Relaxed structures: LaAsS3

In LaAsS3, every S atom was replaced by Se or Te. Each began in the structure of LaAsS3, and the atoms and the lattice relaxed within its symmetry.

LaAsSe3 (P21/m), held on the lattice of LaAsS3, relaxed in PBE (VASP):
{"group": "P2_1/m", "cell": {"a": 5.385, "b": 6.476, "c": 6.894, "beta": 105.67}, "sites": [["As", "2e", 0.0718, 0.75, 0.5978], ["La", "2e", 0.3002, 0.75, 0.2156], ["Se", "2e", 0.3527, 0.25, 0.3581], ["Se", "4f", 0.2146, 0.0216, 0.8341]]}
